Relaxed structures: SnGeSi2O8

Biaxial strain was applied to SnGeSi2O8 in the (001) plane. Positive strain is tensile. Indices refer to the conventional cell of the ordered crystal (P1). The atoms and the rest of the lattice relaxed, so that the only stress is the imposed one.

SnGeSi2O8 (P1), relaxed in PW91 (SIESTA):
12
Lattice="4.9698 0.0029 0.0066 -0.0166 4.9195 -0.0003 0.0047 0.0131 7.3005" pbc="T T T"
O 2.409 3.19 0.428
Si 2.074 1.616 0.786
O 0.437 1.43 0.941
O 2.677 1.198 2.273
Sn 4.614 0.943 2.699
O 4.846 3.895 3.089
O 0.175 1.565 4.511
Ge 0.39 3.336 4.71
O 2.119 3.689 5.007
O 4.496 3.915 6.159
Si 2.875 4.09 6.422
O 2.635 0.746 6.816

SnGeSi2O8 (P1), -2.4% biaxial strain in the (001) plane, relaxed in PBEsol (VASP):
12
Lattice="4.9163 -0.0038 0.0029 -0.023 4.9195 0.0008 -0.0005 0.0149 7.3468" pbc="T T T"
O 2.399 3.128 0.381
Si 2.062 1.593 0.793
O 0.452 1.419 1.009
O 2.697 1.206 2.252
Sn 4.578 0.948 2.724
O 4.807 3.959 3.146
O 0.147 1.627 4.488
Ge 0.364 3.355 4.724
O 2.042 3.698 5.078
O 4.411 3.898 6.136
Si 2.824 4.07 6.464
O 2.575 0.684 6.907

SnGeSi2O8 (P1), -2.4% biaxial strain in the (001) plane, relaxed in PW91 (SIESTA):
12
Lattice="4.8494 0.001 0.0088 -0.0179 4.8067 -0.0003 0.0082 0.0131 7.4076" pbc="T T T"
O 2.34 3.181 0.458
Si 1.999 1.602 0.785
O 0.364 1.395 0.936
O 2.563 1.154 2.282
Sn 4.504 0.92 2.737
O 4.73 3.754 3.151
O 0.168 1.47 4.578
Ge 0.398 3.24 4.788
O 2.125 3.585 5.093
O 4.448 3.815 6.277
Si 2.829 4.02 6.526
O 2.57 0.792 6.886

SnGeSi2O8 (P1), -1.2% biaxial strain in the (001) plane, relaxed in PBEsol (VASP):
12
Lattice="4.9767 -0.0038 0.0009 -0.0232 4.98 0.0015 -0.0036 0.016 7.3244" pbc="T T T"
O 2.442 3.12 0.357
Si 2.102 1.594 0.796
O 0.493 1.439 1.023
O 2.76 1.231 2.251
Sn 4.638 0.968 2.716
O 4.867 4.042 3.133
O 0.146 1.686 4.467
Ge 0.354 3.414 4.705
O 2.03 3.757 5.066
O 4.427 3.953 6.094
Si 2.842 4.102 6.44
O 2.598 0.647 6.913

SnGeSi2O8 (P1), -1.2% biaxial strain in the (001) plane, relaxed in PW91 (SIESTA):
12
Lattice="4.909 0.001 0.0083 -0.0182 4.8658 -0.0002 0.0073 0.0133 7.3516" pbc="T T T"
O 2.373 3.186 0.444
Si 2.036 1.609 0.785
O 0.4 1.413 0.938
O 2.619 1.175 2.277
Sn 4.558 0.931 2.718
O 4.788 3.828 3.119
O 0.169 1.52 4.544
Ge 0.394 3.29 4.747
O 2.123 3.636 5.049
O 4.472 3.867 6.217
Si 2.852 4.057 6.473
O 2.604 0.768 6.848

SnGeSi2O8 (P1), +1.2% biaxial strain in the (001) plane, relaxed in PBEsol (VASP):
12
Lattice="5.0976 -0.0039 -0.0062 -0.0238 5.1009 0.0034 -0.0142 0.0191 7.2864" pbc="T T T"
O 2.534 3.092 0.292
Si 2.187 1.593 0.805
O 0.578 1.482 1.057
O 2.891 1.293 2.25
Sn 4.766 1.013 2.701
O 4.987 4.208 3.103
O 0.14 1.804 4.429
Ge 0.324 3.533 4.669
O 1.993 3.888 5.048
O 4.449 4.065 6.006
Si 2.87 4.164 6.396
O 2.638 0.563 6.946

SnGeSi2O8 (P1), +1.2% biaxial strain in the (001) plane, relaxed in PW91 (SIESTA):
12
Lattice="5.0282 0.0011 0.0043 -0.0186 4.984 0.0004 0.0011 0.0144 7.2472" pbc="T T T"
O 2.448 3.192 0.412
Si 2.11 1.621 0.785
O 0.473 1.453 0.946
O 2.733 1.217 2.267
Sn 4.67 0.955 2.68
O 4.9 3.974 3.056
O 0.173 1.621 4.479
Ge 0.381 3.393 4.671
O 2.11 3.747 4.965
O 4.515 3.977 6.096
Si 2.893 4.129 6.371
O 2.656 0.717 6.782

SnGeSi2O8 (P1), +2.4% biaxial strain in the (001) plane, relaxed in PBEsol (VASP):
12
Lattice="5.1581 -0.004 -0.0098 -0.0241 5.1614 0.0046 -0.0195 0.0209 7.271" pbc="T T T"
O 2.584 3.068 0.249
Si 2.23 1.588 0.81
O 0.622 1.506 1.077
O 2.959 1.328 2.251
Sn 4.833 1.039 2.695
O 5.049 4.294 3.089
O 0.138 1.867 4.412
Ge 0.307 3.596 4.652
O 1.971 3.959 5.045
O 4.457 4.123 5.961
Si 2.882 4.192 6.378
O 2.655 0.511 6.976

SnGeSi2O8 (P1), +2.4% biaxial strain in the (001) plane, relaxed in PW91 (SIESTA):
12
Lattice="5.0878 0.0011 0.0002 -0.0188 5.0431 0.0016 -0.0051 0.0163 7.1911" pbc="T T T"
O 2.493 3.188 0.392
Si 2.146 1.625 0.787
O 0.507 1.479 0.951
O 2.787 1.24 2.265
Sn 4.726 0.97 2.658
O 4.959 4.048 3.015
O 0.17 1.674 4.446
Ge 0.372 3.446 4.628
O 2.101 3.805 4.92
O 4.535 4.037 6.027
Si 2.912 4.164 6.316
O 2.676 0.686 6.751

SnGeSi2O8 (P1), +2.4% biaxial strain in the (001) plane, other dimensions held, relaxed in PBEsol (VASP):
12
Lattice="5.1581 -0.0039 -0.0024 -0.0241 5.1614 0.0024 -0.0085 0.0175 7.3031" pbc="T T T"
O 2.587 3.062 0.248
Si 2.234 1.585 0.816
O 0.627 1.507 1.089
O 2.966 1.327 2.256
Sn 4.837 1.041 2.714
O 5.061 4.299 3.115
O 0.139 1.87 4.424
Ge 0.314 3.598 4.671
O 1.976 3.953 5.076
O 4.462 4.122 5.987
Si 2.889 4.185 6.408
O 2.66 0.501 7.014

SnGeSi2O8 (P1), +2.4% biaxial strain in the (001) plane, other dimensions held, relaxed in PW91 (SIESTA):
12
Lattice="5.0879 0.0011 0.0065 -0.0188 5.0431 -0.0003 0.0043 0.0134 7.2968" pbc="T T T"
O 2.498 3.178 0.385
Si 2.158 1.617 0.798
O 0.52 1.472 0.983
O 2.809 1.241 2.275
Sn 4.743 0.981 2.704
O 4.968 4.062 3.087
O 0.168 1.682 4.493
Ge 0.368 3.454 4.697
O 2.095 3.802 5.015
O 4.53 4.029 6.108
Si 2.909 4.153 6.411
O 2.674 0.673 6.86
